Hf3TiN2 (Cc)

This crystal was derived from Hf3ZrN2 (Amm2; itself made from Hf2N by substitution) by rearranging the Zr and Hf atoms into a pattern of space group Cc, then replacing Zr by Ti.

PBE: plane-wave DFT (VASP), gave the structure
PET-OMat-S: machine-learned potential, relaxed for itself
r2SCAN+D3(BJ)-ATM: meta-GGA DFT (our DFT code), at the PBE geometry

Computing times, on virtual CPUs of a shared Intel Xeon (Granite Rapids) server
Method | k-points | One run
PBE (VASP) | 6×6×6 | not given
r2SCAN+D3(BJ)-ATM (our DFT code) | 6×6×6 | 7.6 min on 1 CPU
PET-OMat-S | n/a | under 1 s on 1 CPU
One run is the wall time to compute the 12-atom cell from scratch, at fixed geometry with those k-points, plus any analysis of its bands, orbitals and charges, which differs between methods.

The density of states is a broadened average over interpolated bands, and can be 20% or more from the value at the Fermi level itself.

The crystal is monoclinic (Cc). Its primitive cell in POSCAR format:
Hf3TiN2
1.0
-1.6658 5.3677 -2.7244
-2.7416 0 5.4077
1.6658 5.3677 2.7244
N Ti Hf
4 2 6
Direct
0.0034 0.9975 0.9964
0.4924 0.0047 0.4973
0.7561 0.5047 0.761
0.257 0.4975 0.25
0.0542 0.783 0.7674
0.486 0.283 0.1992
0.5474 0.7761 0.2734
0.98 0.2761 0.706
0.5267 0.7289 0.7938
0.023 0.7301 0.2985
0.4596 0.2289 0.7267
0.9549 0.2301 0.2303

Formation energy (eV/atom): PBE gives −1.242, PET-OMat-S gives −1.289
Volume per atom (Å³): PBE gives 14.74, PET-OMat-S gives 14.79
Bulk modulus (GPa): PET-OMat-S gives 187
Density of states within 0.4 eV of E_F (states/eV per atom): PBE gives 0.47, r2SCAN+D3(BJ)-ATM gives 0.42

It has no band gap in PBE, and the states at the Fermi level are mainly Hf d and Ti d.

At 0 K, PET-OMat-S finds no imaginary vibration at the zone centre.